Crystal record: SrLa2Ni2O7 (I4/mmm)

The starting structure is that of BaLa2Fe2O7 (I4/mmm), with Fe replaced by Ni, and Ba replaced by Sr.

Method
VASP relaxed the atoms and the lattice in PBE+U, with PBE PAW potentials (O, Ni_pv, Sr_sv, La), a 520 eV cutoff, Gaussian smearing of 0.05 eV, U = 6.2 eV on Ni d and 6×6×6 k-points along the computed cell's own vectors. r2SCAN was run once at that geometry, with no U, from the same starting spins. The spins are collinear and spin–orbit coupling is left out, so no moment has an orbital part. An atom's moment is the part within a sphere round it, so the atoms' moments needn't add up to the cell's. In a test, such moments on V to Ni lay typically 0.2 to 0.4 μB from measured ordered moments. In a test, a search of spin orders like the one below ended with antiparallel spins for three in four known antiferromagnets, and with parallel ones for seven in eight ferromagnets.

Computing times, on virtual CPUs of a shared server
Method | k-points | Work | Runs | Total CPU time
PBE+U (VASP) | 6×6×6 | 1 cell of 12 atoms, relaxed | 14 | 8.7 h
r2SCAN (VASP) | 6×6×6 | 1 cell of 12 atoms, fixed geometry | 1 | 22 min
A total includes any relaxation, mostly from another method's geometry, and further runs for band edges, spin states, other properties or references, whose cells and meshes can differ.

In a metal, r2SCAN tends to overstate moments. The PBE+U formation energy is against the pure elements, each relaxed by the same method but with no U on Ni. It includes the fitted corrections of Wang et al. (2021) that the Materials Project uses: −0.687 eV for each O and −2.541 eV for each Ni. In a test on known compounds, such values lay typically 0.05 eV per atom from measured enthalpies, and over 0.18 in one case of ten. It doesn't show whether the crystal is stable against other compounds.

Results
Property | Method and value
Net spin moment of the 12-atom cell | PBE+U gives 2.00 μB, r2SCAN gives 1.99 μB
Formation energy | PBE+U gives −2.589 eV/atom
Volume | PBE+U gives 12.78 Å³ per atom

In PBE+U the state given has parallel spins, and no gap or one of under 0.1 eV. Its spins started with sizes of 1 μB on Ni. The crystal was first relaxed from a start with parallel spins, and two other patterns of signs were then tried at that geometry. The first state is the one given. The nearest other had antiparallel spins that cancel, and lay 4 meV per atom of Ni above it. So small a difference leaves the true order open. The relaxation kept the symmetry of the atoms and their starting spins. Any distortions of under 0.02 Å were then averaged out.

Structure
The crystal is tetragonal, I4/mmm (No. 139), with a = 3.882 Å, c = 20.348 Å. These and the sites are of the conventional cell, and the computed one has 12 atoms.

Element | Site | Position | Spin moment in PBE+U (μB) | Spin moment in r2SCAN (μB)
O | 4e | 0, 0, 0.2030 | −0.04 | 0.03
O | 8g | 0, 1/2, 0.1022 | −0.12 | −0.03
O | 2a | 0, 0, 0 | −0.22 | −0.10
Ni | 4e | 0, 0, 0.0966 | 1.44 | 1.08
Sr | 2b | 0, 0, 1/2 | 0.00 | 0.00
La | 4e | 0, 0, 0.3204 | 0.01 | 0.00